Relaxed structures: Nb3Ge

In Nb3Ge, every Nb atom was replaced by V, Cr or Ta. Each began in the structure of Nb3Ge, and the atoms and the lattice relaxed within its symmetry.

Nb3Ge (Pm-3m), relaxed in LDA (VASP):
{"group": "Pm-3m", "cell": {"a": 4.027}, "sites": [["Ge", "1a", 0, 0, 0], ["Nb", "3c", 0, 0.5, 0.5]]}

Nb3Ge (Pm-3m), relaxed in r2SCAN (VASP):
{"group": "Pm-3m", "cell": {"a": 4.109}, "sites": [["Ge", "1a", 0, 0, 0], ["Nb", "3c", 0, 0.5, 0.5]]}

V3Ge (Pm-3m), unstable to distortion according to a learned potential, relaxed in PBEsol (GPAW):
{"group": "Pm-3m", "cell": {"a": 3.755}, "sites": [["Ge", "1a", 0, 0, 0], ["V", "3c", 0, 0.5, 0.5]]}

V3Ge (Pm-3m), unstable to distortion according to a learned potential, relaxed in LDA (VASP):
{"group": "Pm-3m", "cell": {"a": 3.711}, "sites": [["Ge", "1a", 0, 0, 0], ["V", "3c", 0, 0.5, 0.5]]}

Cr3Ge (Pm-3m), unstable to distortion according to a learned potential, relaxed in PBEsol (GPAW):
{"group": "Pm-3m", "cell": {"a": 3.622}, "sites": [["Cr", "3c", 0, 0.5, 0.5], ["Ge", "1a", 0, 0, 0]]}

Cr3Ge (Pm-3m), unstable to distortion according to a learned potential, relaxed in LDA (VASP):
{"group": "Pm-3m", "cell": {"a": 3.585}, "sites": [["Cr", "3c", 0, 0.5, 0.5], ["Ge", "1a", 0, 0, 0]]}

Ta3Ge (Pm-3m), unstable to distortion according to a learned potential, relaxed in PBEsol (GPAW):
{"group": "Pm-3m", "cell": {"a": 4.069}, "sites": [["Ge", "1a", 0, 0, 0], ["Ta", "3c", 0, 0.5, 0.5]]}

Ta3Ge (Pm-3m), unstable to distortion according to a learned potential, relaxed in LDA (VASP):
{"group": "Pm-3m", "cell": {"a": 4.039}, "sites": [["Ge", "1a", 0, 0, 0], ["Ta", "3c", 0, 0.5, 0.5]]}

Ta3Ge (Pm-3m), unstable to distortion according to a learned potential, relaxed in r2SCAN (VASP):
{"group": "Pm-3m", "cell": {"a": 4.094}, "sites": [["Ge", "1a", 0, 0, 0], ["Ta", "3c", 0, 0.5, 0.5]]}

V3Ge (Pm-3m), held on the lattice of Nb3Ge, relaxed in PBEsol (GPAW):
{"group": "Pm-3m", "cell": {"a": 4.051}, "sites": [["Ge", "1a", 0, 0, 0], ["V", "3c", 0, 0.5, 0.5]]}

V3Ge (Pm-3m), held on the lattice of Nb3Ge, relaxed in LDA (VASP):
{"group": "Pm-3m", "cell": {"a": 4.027}, "sites": [["Ge", "1a", 0, 0, 0], ["V", "3c", 0, 0.5, 0.5]]}
